Relaxed structures: IrCuAl6

One point defect at a time was put into IrCuAl6: Al vacancy (next to 8 Al and 4 Cu); Ir vacancy; Al-on-Ir antisite. The perfect cell has 32 atoms. Its lattice was held, and the atoms relaxed.

IrCuAl6 (P4/mmm), relaxed in r2SCAN:
{"group": "P4/mmm", "cell": {"a": 3.849, "c": 7.825}, "sites": [["Al", "1c", 0.5, 0.5, 0], ["Al", "1d", 0.5, 0.5, 0.5], ["Al", "4i", 0, 0.5, 0.2542], ["Cu", "1a", 0, 0, 0], ["Ir", "1b", 0, 0, 0.5]]}

IrCuAl6 (P4/mmm), relaxed in PBEsol:
{"group": "P4/mmm", "cell": {"a": 3.851, "c": 7.823}, "sites": [["Al", "1c", 0.5, 0.5, 0], ["Al", "1d", 0.5, 0.5, 0.5], ["Al", "4i", 0, 0.5, 0.2542], ["Cu", "1a", 0, 0, 0], ["Ir", "1b", 0, 0, 0.5]]}

IrCuAl6 (P4/mmm), relaxed in r2SCAN+rVV10:
{"group": "P4/mmm", "cell": {"a": 3.842, "c": 7.808}, "sites": [["Al", "1c", 0.5, 0.5, 0], ["Al", "1d", 0.5, 0.5, 0.5], ["Al", "4i", 0, 0.5, 0.2539], ["Cu", "1a", 0, 0, 0], ["Ir", "1b", 0, 0, 0.5]]}

A neutral Al vacancy (next to 8 Al and 4 Cu) in IrCuAl6 (P4/mmm), 32-atom cell, relaxed in r2SCAN:
{"group": "I4/mmm", "cell": {"a": 7.697, "c": 15.649}, "sites": [["Al", "2a", 0, 0, 0], ["Al", "4c", 0, 0.5, 0], ["Al", "4d", 0, 0.5, 0.25], ["Al", "4e", 0, 0, 0.2525], ["Al", "16n", 0, 0.2472, 0.3775], ["Al", "16n", 0, 0.2506, 0.1283], ["Cu", "8h", 0.2452, 0.2452, 0], ["Ir", "8f", 0.25, 0.25, 0.25]]}

A neutral Al vacancy (next to 8 Al and 4 Cu) in IrCuAl6 (P4/mmm), 32-atom cell, relaxed in PBEsol:
{"group": "I4/mmm", "cell": {"a": 7.702, "c": 15.647}, "sites": [["Al", "2a", 0, 0, 0], ["Al", "4c", 0, 0.5, 0], ["Al", "4d", 0, 0.5, 0.25], ["Al", "4e", 0, 0, 0.2527], ["Al", "16n", 0, 0.2466, 0.3781], ["Al", "16n", 0, 0.2508, 0.1284], ["Cu", "8h", 0.2456, 0.2456, 0], ["Ir", "8f", 0.25, 0.25, 0.25]]}

A neutral Al vacancy (next to 8 Al and 4 Cu) in IrCuAl6 (P4/mmm), 32-atom cell, relaxed in r2SCAN+rVV10:
{"group": "I4/mmm", "cell": {"a": 7.684, "c": 15.616}, "sites": [["Al", "2a", 0, 0, 0], ["Al", "4c", 0, 0.5, 0], ["Al", "4d", 0, 0.5, 0.25], ["Al", "4e", 0, 0, 0.2525], ["Al", "16n", 0, 0.247, 0.3777], ["Al", "16n", 0, 0.2506, 0.1282], ["Cu", "8h", 0.2453, 0.2453, 0], ["Ir", "8f", 0.25, 0.25, 0.25]]}

A neutral Ir vacancy in IrCuAl6 (P4/mmm), 32-atom cell, relaxed in r2SCAN:
{"group": "I4/mmm", "cell": {"a": 7.697, "c": 15.649}, "sites": [["Al", "8f", 0.25, 0.25, 0.25], ["Al", "8h", 0.2445, 0.2445, 0.5], ["Al", "16n", 0, 0.2463, 0.3735], ["Al", "16n", 0, 0.2526, 0.1204], ["Cu", "4d", 0, 0.5, 0.25], ["Cu", "4e", 0, 0, 0.2306], ["Ir", "2b", 0, 0, 0.5], ["Ir", "4c", 0, 0.5, 0]]}

A neutral Ir vacancy in IrCuAl6 (P4/mmm), 32-atom cell, relaxed in PBEsol:
{"group": "I4/mmm", "cell": {"a": 7.702, "c": 15.647}, "sites": [["Al", "8f", 0.25, 0.25, 0.25], ["Al", "8h", 0.2446, 0.2446, 0.5], ["Al", "16n", 0, 0.2467, 0.3735], ["Al", "16n", 0, 0.2522, 0.1201], ["Cu", "4d", 0, 0.5, 0.25], ["Cu", "4e", 0, 0, 0.2296], ["Ir", "2b", 0, 0, 0.5], ["Ir", "4c", 0, 0.5, 0]]}

A neutral Ir vacancy in IrCuAl6 (P4/mmm), 32-atom cell, relaxed in r2SCAN+rVV10:
{"group": "I4/mmm", "cell": {"a": 7.684, "c": 15.616}, "sites": [["Al", "8f", 0.25, 0.25, 0.25], ["Al", "8h", 0.2447, 0.2447, 0.5], ["Al", "16n", 0, 0.2464, 0.3735], ["Al", "16n", 0, 0.2523, 0.1205], ["Cu", "4d", 0, 0.5, 0.25], ["Cu", "4e", 0, 0, 0.2312], ["Ir", "2b", 0, 0, 0.5], ["Ir", "4c", 0, 0.5, 0]]}

A neutral Al-on-Ir antisite in IrCuAl6 (P4/mmm), 32-atom cell, relaxed in r2SCAN:
{"group": "I4/mmm", "cell": {"a": 7.697, "c": 15.649}, "sites": [["Al", "2a", 0, 0, 0], ["Al", "8f", 0.25, 0.25, 0.25], ["Al", "8h", 0.2455, 0.2455, 0.5], ["Al", "16n", 0, 0.2461, 0.3741], ["Al", "16n", 0, 0.2551, 0.1227], ["Cu", "4d", 0, 0.5, 0.25], ["Cu", "4e", 0, 0, 0.2376], ["Ir", "2b", 0, 0, 0.5], ["Ir", "4c", 0, 0.5, 0]]}

A neutral Al-on-Ir antisite in IrCuAl6 (P4/mmm), 32-atom cell, relaxed in PBEsol:
{"group": "I4/mmm", "cell": {"a": 7.702, "c": 15.647}, "sites": [["Al", "2a", 0, 0, 0], ["Al", "8f", 0.25, 0.25, 0.25], ["Al", "8h", 0.2452, 0.2452, 0.5], ["Al", "16n", 0, 0.246, 0.374], ["Al", "16n", 0, 0.2559, 0.1229], ["Cu", "4d", 0, 0.5, 0.25], ["Cu", "4e", 0, 0, 0.2365], ["Ir", "2b", 0, 0, 0.5], ["Ir", "4c", 0, 0.5, 0]]}

A neutral Al-on-Ir antisite in IrCuAl6 (P4/mmm), 32-atom cell, relaxed in r2SCAN+rVV10:
{"group": "I4/mmm", "cell": {"a": 7.684, "c": 15.616}, "sites": [["Al", "2a", 0, 0, 0], ["Al", "8f", 0.25, 0.25, 0.25], ["Al", "8h", 0.2456, 0.2456, 0.5], ["Al", "16n", 0, 0.2462, 0.374], ["Al", "16n", 0, 0.2551, 0.1228], ["Cu", "4d", 0, 0.5, 0.25], ["Cu", "4e", 0, 0, 0.2377], ["Ir", "2b", 0, 0, 0.5], ["Ir", "4c", 0, 0.5, 0]]}
